Relaxed structures: TiNb2Ga2

In TiNb2Ga2, one Ti atom in 6 was replaced by Zr or Ta. All runs used one cell of 30 atoms, in which the atoms and the lattice relaxed.

TiNb2Ga2 (P4/mbm), relaxed in PBEsol:
{"group": "P4/mbm", "cell": {"a": 6.822, "c": 3.493}, "sites": [["Ga", "4g", 0.1276, 0.3724, 0], ["Nb", "4h", 0.1738, 0.6738, 0.5], ["Ti", "2a", 0, 0, 0]]}

TiNb2Ga2 (P4/mbm), relaxed in HSE06:
{"group": "P4/mbm", "cell": {"a": 6.864, "c": 3.501}, "sites": [["Ga", "4g", 0.1279, 0.3721, 0], ["Nb", "4h", 0.1732, 0.6732, 0.5], ["Ti", "2a", 0, 0, 0]]}

TiNb2Ga2 (P4/mbm), relaxed in HSEsol:
{"group": "P4/mbm", "cell": {"a": 6.811, "c": 3.476}, "sites": [["Ga", "4g", 0.1277, 0.3723, 0], ["Nb", "4h", 0.1733, 0.6733, 0.5], ["Ti", "2a", 0, 0, 0]]}

Zr substituting for Ti in TiNb2Ga2 (P4/mbm), 1 in 6, relaxed in r2SCAN:
{"group": "P4/m", "cell": {"a": 6.91, "c": 10.537}, "sites": [["Ga", "4j", 0.1303, 0.3786, 0], ["Ga", "8l", 0.1266, 0.3724, 0.3337], ["Nb", "4k", 0.1742, 0.6737, 0.5], ["Nb", "8l", 0.1754, 0.6726, 0.1674], ["Ti", "1c", 0.5, 0.5, 0], ["Ti", "2g", 0, 0, 0.337], ["Ti", "2h", 0.5, 0.5, 0.3334], ["Zr", "1a", 0, 0, 0]]}

Zr substituting for Ti in TiNb2Ga2 (P4/mbm), 1 in 6, relaxed in PBEsol:
{"group": "P4/m", "cell": {"a": 6.863, "c": 10.461}, "sites": [["Ga", "4j", 0.1305, 0.3785, 0], ["Ga", "8l", 0.1268, 0.3723, 0.3337], ["Nb", "4k", 0.1742, 0.6738, 0.5], ["Nb", "8l", 0.1754, 0.6729, 0.1673], ["Ti", "1c", 0.5, 0.5, 0], ["Ti", "2g", 0, 0, 0.3369], ["Ti", "2h", 0.5, 0.5, 0.3333], ["Zr", "1a", 0, 0, 0]]}

Zr substituting for Ti in TiNb2Ga2 (P4/mbm), 1 in 6, relaxed in HSE06:
{"group": "P4/m", "cell": {"a": 6.905, "c": 10.492}, "sites": [["Ga", "4j", 0.1307, 0.378, 0], ["Ga", "8l", 0.127, 0.3719, 0.3337], ["Nb", "4k", 0.1738, 0.6733, 0.5], ["Nb", "8l", 0.1751, 0.6719, 0.1675], ["Ti", "1c", 0.5, 0.5, 0], ["Ti", "2g", 0, 0, 0.3375], ["Ti", "2h", 0.5, 0.5, 0.3333], ["Zr", "1a", 0, 0, 0]]}

Zr substituting for Ti in TiNb2Ga2 (P4/mbm), 1 in 6, relaxed in HSEsol:
{"group": "P4/m", "cell": {"a": 6.851, "c": 10.418}, "sites": [["Ga", "4j", 0.1305, 0.3783, 0], ["Ga", "8l", 0.1268, 0.3721, 0.3336], ["Nb", "4k", 0.174, 0.6734, 0.5], ["Nb", "8l", 0.1753, 0.6722, 0.1674], ["Ti", "1c", 0.5, 0.5, 0], ["Ti", "2g", 0, 0, 0.3377], ["Ti", "2h", 0.5, 0.5, 0.3334], ["Zr", "1a", 0, 0, 0]]}

Ta substituting for Ti in TiNb2Ga2 (P4/mbm), 1 in 6, relaxed in r2SCAN:
{"group": "P4/m", "cell": {"a": 6.869, "c": 10.551}, "sites": [["Ga", "4j", 0.1303, 0.3769, 0], ["Ga", "8l", 0.1278, 0.3734, 0.3333], ["Nb", "4k", 0.1738, 0.674, 0.5], ["Nb", "8l", 0.1713, 0.677, 0.1661], ["Ta", "1a", 0, 0, 0], ["Ti", "1c", 0.5, 0.5, 0], ["Ti", "2g", 0, 0, 0.3345], ["Ti", "2h", 0.5, 0.5, 0.3345]]}

Ta substituting for Ti in TiNb2Ga2 (P4/mbm), 1 in 6, relaxed in PBEsol:
{"group": "P4/m", "cell": {"a": 6.826, "c": 10.473}, "sites": [["Ga", "4j", 0.1306, 0.377, 0], ["Ga", "8l", 0.128, 0.3733, 0.3334], ["Nb", "4k", 0.1738, 0.6741, 0.5], ["Nb", "8l", 0.1714, 0.6771, 0.1662], ["Ta", "1a", 0, 0, 0], ["Ti", "1c", 0.5, 0.5, 0], ["Ti", "2g", 0, 0, 0.3343], ["Ti", "2h", 0.5, 0.5, 0.3342]]}

Ta substituting for Ti in TiNb2Ga2 (P4/mbm), 1 in 6, relaxed in HSE06:
{"group": "P4/m", "cell": {"a": 6.863, "c": 10.511}, "sites": [["Ga", "4j", 0.1309, 0.3766, 0], ["Ga", "8l", 0.1283, 0.373, 0.3333], ["Nb", "4k", 0.1734, 0.6736, 0.5], ["Nb", "8l", 0.171, 0.6765, 0.1662], ["Ta", "1a", 0, 0, 0], ["Ti", "1c", 0.5, 0.5, 0], ["Ti", "2g", 0, 0, 0.3354], ["Ti", "2h", 0.5, 0.5, 0.3347]]}

Ta substituting for Ti in TiNb2Ga2 (P4/mbm), 1 in 6, relaxed in HSEsol:
{"group": "P4/m", "cell": {"a": 6.811, "c": 10.435}, "sites": [["Ga", "4j", 0.1308, 0.3769, 0], ["Ga", "8l", 0.1281, 0.3731, 0.3333], ["Nb", "4k", 0.1735, 0.6737, 0.5], ["Nb", "8l", 0.1712, 0.6765, 0.1662], ["Ta", "1a", 0, 0, 0], ["Ti", "1c", 0.5, 0.5, 0], ["Ti", "2g", 0, 0, 0.3353], ["Ti", "2h", 0.5, 0.5, 0.3345]]}
